Orthorhombic TlInF2 from first principles

This crystal was built from TlF (Pbcm) by relaxing it anew from a structure of space group Cmcm, then making a 1 + 1 superlattice of Tl and Rb (010) planes, then replacing Rb by In.

Structure relaxed by HSE06 in the program VASP. Also run on that structure: RPA@r2SCAN (VASP). Relaxed separately: r2SCAN (VASP).

Computing times, on virtual CPUs of a shared Intel Xeon server
Method | k-points | One run
HSE06 (VASP) | 4×4×4 | not given
r2SCAN (VASP) | 8×7×8 | not given
SCAN (GPAW) | 8×7×8 | 6.6 min on 2 CPUs
TASK (VASP) | 8×7×8 | not given
DD-r2SCANH (VASP) | 4×4×4 | not given
RPA@r2SCAN (VASP) | n/a | not given
One run is the wall time to compute the 4-atom cell from scratch, at fixed geometry with those k-points, plus any analysis of its bands, orbitals and charges, which differs between methods. One run of DD-r2SCANH (VASP) leaves out the run for its permittivity. Semilocal runs correct the energies, forces and stresses of HSE06 (VASP) for a coarse k-mesh, and a single run's time leaves them out. The RPA's time for a cell covers about twenty starts of its program, on the primitive cell and several k-meshes, which count as one run.

A machine-learned potential finds that this structure, once disturbed, distorts and gains at least 36 meV per atom. Spin-orbit coupling is left out of the properties listed below, though the crystal holds Tl. The RPA's numerical error is about 5 meV per atom in a crystal with a clear gap and 15 in one without, or at times three times that, so it doesn't resolve smaller differences. The HSE06 k-mesh is coarse, which can put its gap about 0.05 eV off.

{"space_group": "Amm2 (No. 38)", "abc_angstrom": [3.718, 3.715, 13.407], "angles": [90, 90, 90], "sites": [["F", "2b", 0.5, 0, 0.6956], ["F", "2a", 0, 0, 0.3131], ["In", "2b", 0.5, 0, 0.8628], ["Tl", "2a", 0, 0, 0.1285]]}

Tl has 5 F at 2.48 to 2.78 Å; In has 5 F at 2.24 to 2.71 Å.

At 0 K, PBEsol in the program VASP finds it unstable, with imaginary vibration at the zone centre (down to 73i cm⁻¹).

Property | HSE06 | r2SCAN | RPA@r2SCAN
Band gap (eV) | 2.27 | 1.46 | n/a
Formation energy (eV/atom) | −1.710 | −1.848 | −1.738
Volume per atom (Å³) | 23.15 | 21.60 | n/a
Harmonic-mean electron mass (m_e) | n/a | 0.467 | n/a

LDA in the program GPAW disagrees on the band gap, giving 0.37 eV. TASK in the program VASP disagrees on the band gap, giving 3.20 eV.